Relaxed structures: Sc5Si3

In Sc5Si3, one Sc atom in 30 (8-fold site) was replaced by Ca or In. All runs used one cell of 48 atoms, in which the atoms and the lattice relaxed.

Sc5Si3 (P63/mcm), relaxed in r2SCAN+SOC:
{"group": "P6_3/mcm", "cell": {"a": 7.886, "c": 5.837}, "sites": [["Sc", "4d", "1/3", "2/3", 0], ["Sc", "6g", 0, 0.2417, 0.25], ["Si", "6g", 0, 0.3946, 0.75]]}

Sc5Si3 (started in P63/mcm), relaxed in HSEsol:
{"group": "P-31m", "cell": {"a": 7.818, "c": 5.771}, "sites": [["Sc", "2c", "1/3", "2/3", 0], ["Sc", "2d", "1/3", "2/3", 0.5], ["Sc", "6k", 0, 0.2408, 0.25], ["Si", "6k", 0, 0.3953, 0.7499]]}

Ca substituting for Sc (8-fold site) in Sc5Si3 (P63/mcm), 1 in 30, relaxed in r2SCAN:
{"group": "R32", "cell": {"a": 13.694, "c": 17.61}, "sites": [["Ca", "3b", 0, 0, 0.5], ["Sc", "3a", 0, 0, 0], ["Sc", "6c", 0, 0, 0.1669], ["Sc", "6c", 0, 0, 0.3317], ["Sc", "9d", 0, 0.3312, 0], ["Sc", "9e", 0, 0.3307, 0.5], ["Sc", "18f", 0.0798, 0.5855, 0.0819], ["Sc", "18f", 0.0801, 0.8279, 0.0836], ["Sc", "18f", 0.0804, 0.5853, 0.417], ["Si", "18f", 0.07, 0.2014, 0.9155], ["Si", "18f", 0.0704, 0.2023, 0.2501], ["Si", "18f", 0.0721, 0.2056, 0.5887]]}

Ca substituting for Sc (8-fold site) in Sc5Si3 (P63/mcm), 1 in 30, relaxed in PBEsol:
{"group": "R32", "cell": {"a": 13.586, "c": 17.351}, "sites": [["Ca", "3b", 0, 0, 0.5], ["Sc", "3a", 0, 0, 0], ["Sc", "6c", 0, 0, 0.167], ["Sc", "6c", 0, 0, 0.332], ["Sc", "9d", 0, 0.3312, 0], ["Sc", "9e", 0, 0.3304, 0.5], ["Sc", "18f", 0.0797, 0.5855, 0.0821], ["Sc", "18f", 0.0799, 0.8278, 0.0835], ["Sc", "18f", 0.0804, 0.5856, 0.417], ["Si", "18f", 0.0692, 0.2011, 0.9155], ["Si", "18f", 0.0694, 0.2018, 0.2502], ["Si", "18f", 0.0715, 0.2053, 0.5887]]}

Ca substituting for Sc (8-fold site) in Sc5Si3 (P63/mcm), 1 in 30, relaxed in r2SCAN+SOC:
{"group": "R32", "cell": {"a": 13.691, "c": 17.62}, "sites": [["Ca", "3b", 0, 0, 0.5], ["Sc", "3a", 0, 0, 0], ["Sc", "6c", 0, 0, 0.1669], ["Sc", "6c", 0, 0, 0.3318], ["Sc", "9d", 0, 0.3312, 0], ["Sc", "9e", 0, 0.3307, 0.5], ["Sc", "18f", 0.0797, 0.5856, 0.0819], ["Sc", "18f", 0.0799, 0.8277, 0.0836], ["Sc", "18f", 0.0804, 0.5853, 0.417], ["Si", "18f", 0.0698, 0.2013, 0.9155], ["Si", "18f", 0.0703, 0.2022, 0.2501], ["Si", "18f", 0.072, 0.2056, 0.5886]]}

Ca substituting for Sc (8-fold site) in Sc5Si3 (P63/mcm), 1 in 30, relaxed in HSEsol:
{"group": "R32", "cell": {"a": 13.576, "c": 17.407}, "sites": [["Ca", "3b", 0, 0, 0.5], ["Sc", "3a", 0, 0, 0], ["Sc", "6c", 0, 0, 0.1671], ["Sc", "6c", 0, 0, 0.3319], ["Sc", "9d", 0, 0.3311, 0], ["Sc", "9e", 0, 0.3309, 0.5], ["Sc", "18f", 0.0794, 0.5857, 0.0821], ["Sc", "18f", 0.0797, 0.8273, 0.0836], ["Sc", "18f", 0.0801, 0.5857, 0.417], ["Si", "18f", 0.0695, 0.2011, 0.9154], ["Si", "18f", 0.0697, 0.2019, 0.2503], ["Si", "18f", 0.0716, 0.2054, 0.5885]]}

Ca substituting for Sc (8-fold site) in Sc5Si3 (P63/mcm), 1 in 30, relaxed in HSE06:
{"group": "R32", "cell": {"a": 13.662, "c": 17.583}, "sites": [["Ca", "3b", 0, 0, 0.5], ["Sc", "3a", 0, 0, 0], ["Sc", "6c", 0, 0, 0.1671], ["Sc", "6c", 0, 0, 0.3318], ["Sc", "9d", 0, 0.3311, 0], ["Sc", "9e", 0, 0.3309, 0.5], ["Sc", "18f", 0.0794, 0.5858, 0.082], ["Sc", "18f", 0.0797, 0.8273, 0.0836], ["Sc", "18f", 0.0801, 0.5856, 0.417], ["Si", "18f", 0.0696, 0.2012, 0.9154], ["Si", "18f", 0.0699, 0.202, 0.2502], ["Si", "18f", 0.0717, 0.2055, 0.5886]]}

In substituting for Sc (8-fold site) in Sc5Si3 (P63/mcm), 1 in 30, relaxed in r2SCAN:
{"group": "R32", "cell": {"a": 13.683, "c": 17.44}, "sites": [["In", "3b", 0, 0, 0.5], ["Sc", "3a", 0, 0, 0], ["Sc", "6c", 0, 0, 0.1675], ["Sc", "6c", 0, 0, 0.335], ["Sc", "9d", 0, 0.334, 0], ["Sc", "9e", 0, 0.3355, 0.5], ["Sc", "18f", 0.0798, 0.828, 0.0839], ["Sc", "18f", 0.0807, 0.5854, 0.4155], ["Sc", "18f", 0.0812, 0.8297, 0.418], ["Si", "18f", 0.07, 0.2015, 0.9172], ["Si", "18f", 0.0711, 0.2012, 0.2508], ["Si", "18f", 0.0724, 0.2073, 0.5837]]}

In substituting for Sc (8-fold site) in Sc5Si3 (P63/mcm), 1 in 30, relaxed in PBEsol:
{"group": "R32", "cell": {"a": 13.574, "c": 17.196}, "sites": [["In", "3b", 0, 0, 0.5], ["Sc", "3a", 0, 0, 0], ["Sc", "6c", 0, 0, 0.1674], ["Sc", "6c", 0, 0, 0.3348], ["Sc", "9d", 0, 0.3343, 0], ["Sc", "9e", 0, 0.3356, 0.5], ["Sc", "18f", 0.0796, 0.8277, 0.084], ["Sc", "18f", 0.0807, 0.5855, 0.4155], ["Sc", "18f", 0.0811, 0.8297, 0.4179], ["Si", "18f", 0.069, 0.2011, 0.9174], ["Si", "18f", 0.0703, 0.2009, 0.2507], ["Si", "18f", 0.0717, 0.2069, 0.5838]]}

In substituting for Sc (8-fold site) in Sc5Si3 (P63/mcm), 1 in 30, relaxed in r2SCAN+SOC:
{"group": "R32", "cell": {"a": 13.679, "c": 17.448}, "sites": [["In", "3b", 0, 0, 0.5], ["Sc", "3a", 0, 0, 0], ["Sc", "6c", 0, 0, 0.1675], ["Sc", "6c", 0, 0, 0.3351], ["Sc", "9d", 0, 0.3338, 0], ["Sc", "9e", 0, 0.3354, 0.5], ["Sc", "18f", 0.0797, 0.8278, 0.084], ["Sc", "18f", 0.0806, 0.5855, 0.4155], ["Sc", "18f", 0.0811, 0.8295, 0.418], ["Si", "18f", 0.0699, 0.2014, 0.9172], ["Si", "18f", 0.0709, 0.2012, 0.2508], ["Si", "18f", 0.0722, 0.2072, 0.5837]]}

In substituting for Sc (8-fold site) in Sc5Si3 (P63/mcm), 1 in 30, relaxed in HSEsol:
{"group": "R32", "cell": {"a": 13.562, "c": 17.245}, "sites": [["In", "3b", 0, 0, 0.5], ["Sc", "3a", 0, 0, 0], ["Sc", "6c", 0, 0, 0.1673], ["Sc", "6c", 0, 0, 0.3351], ["Sc", "9d", 0, 0.334, 0], ["Sc", "9e", 0, 0.3354, 0.5], ["Sc", "18f", 0.0797, 0.8273, 0.0837], ["Sc", "18f", 0.0801, 0.5857, 0.4158], ["Sc", "18f", 0.0806, 0.8288, 0.418], ["Si", "18f", 0.0693, 0.2012, 0.9173], ["Si", "18f", 0.0704, 0.2008, 0.2509], ["Si", "18f", 0.0715, 0.2068, 0.5835]]}

In substituting for Sc (8-fold site) in Sc5Si3 (P63/mcm), 1 in 30, relaxed in HSE06:
{"group": "R32", "cell": {"a": 13.651, "c": 17.419}, "sites": [["In", "3b", 0, 0, 0.5], ["Sc", "3a", 0, 0, 0], ["Sc", "6c", 0, 0, 0.1674], ["Sc", "6c", 0, 0, 0.3352], ["Sc", "9d", 0, 0.3338, 0], ["Sc", "9e", 0, 0.3352, 0.5], ["Sc", "18f", 0.0797, 0.8274, 0.0837], ["Sc", "18f", 0.0801, 0.5856, 0.4158], ["Sc", "18f", 0.0806, 0.8287, 0.418], ["Si", "18f", 0.0695, 0.2012, 0.9171], ["Si", "18f", 0.0705, 0.2009, 0.2509], ["Si", "18f", 0.0717, 0.207, 0.5837]]}
